Relaxed structures: Y6WO12

In Y6WO12, every O atom was replaced by S or Se. Each began in the structure of Y6WO12, and the atoms and the lattice relaxed within its symmetry.

Y6WO12 (R-3), relaxed in r2SCAN (VASP):
{"group": "R-3", "cell": {"a": 9.769, "c": 9.328}, "sites": [["O", "18f", 0.0316, 0.8083, 0.4001], ["O", "18f", 0.0375, 0.8546, 0.8875], ["W", "3a", 0, 0, 0], ["Y", "18f", 0.0418, 0.7873, 0.6439]]}

Y6WO12 (R-3), relaxed in PBEsol (VASP):
{"group": "R-3", "cell": {"a": 9.706, "c": 9.276}, "sites": [["O", "18f", 0.0322, 0.809, 0.4002], ["O", "18f", 0.0377, 0.8537, 0.8871], ["W", "3a", 0, 0, 0], ["Y", "18f", 0.0419, 0.7869, 0.6432]]}

Y6WS12 (R-3), unstable to distortion according to a learned potential, relaxed in PBEsol (VASP):
{"group": "R-3", "cell": {"a": 11.56, "c": 11.021}, "sites": [["S", "18f", 0.0319, 0.8156, 0.3936], ["S", "18f", 0.0537, 0.8623, 0.8792], ["W", "3a", 0, 0, 0], ["Y", "18f", 0.0486, 0.7755, 0.636]]}

Y6WSe12 (R-3), unstable to distortion according to a learned potential, relaxed in PBEsol (VASP):
{"group": "R-3", "cell": {"a": 12.101, "c": 11.47}, "sites": [["Se", "18f", 0.0315, 0.8181, 0.3911], ["Se", "18f", 0.0564, 0.8632, 0.8773], ["W", "3a", 0, 0, 0], ["Y", "18f", 0.0496, 0.7733, 0.6354]]}
